SiTiN2F2 (Cmmm)

This crystal was modelled from SnGeN2F2 (Cmmm; itself made from GeO2 by substitution) by replacing Sn by Si, then replacing Ge by Ti.

How was it computed?
The geometry is from PBE+D3(BJ) (VASP, 520 eV cutoff) under symmetry constraints.

Computing times, on virtual CPUs of a shared server
Method | k-points | One run
PBE+D3(BJ) (VASP) | 8×8×14 | 2.7 min on 1 CPU
One run is the wall time to compute the 6-atom cell from scratch, at fixed geometry with those k-points, plus any analysis of its bands, orbitals and charges, which differs between methods.

A machine-learned potential finds that this structure, once disturbed, distorts and gains at least 260 meV per atom. The density of states is a broadened average over interpolated bands, and can be 20% or more from the value at the Fermi level itself.

Where are the atoms?
data_SiTiN2F2
_symmetry_space_group_name_H-M 'Cmmm'
_symmetry_Int_Tables_number 65
_cell_length_a 6.244
_cell_length_b 7.557
_cell_length_c 2.79
_cell_angle_alpha 90
_cell_angle_beta 90
_cell_angle_gamma 90
loop_
_atom_site_label
_atom_site_fract_x
_atom_site_fract_y
_atom_site_fract_z
N1 0.1877 0 0.5
F1 0 0.313 0
Ti1 0 0.5 0.5
Si1 0 0 0

What does the calculation predict?
Formation energy (eV/atom): PBE+D3(BJ) gives −1.597
Volume per atom (Å³): PBE+D3(BJ) gives 10.97
Density of states at E_F (states/eV per atom): PBE+D3(BJ) gives 0.41

It has no band gap in PBE+D3(BJ), and the states at the Fermi level are mainly Ti d and N p.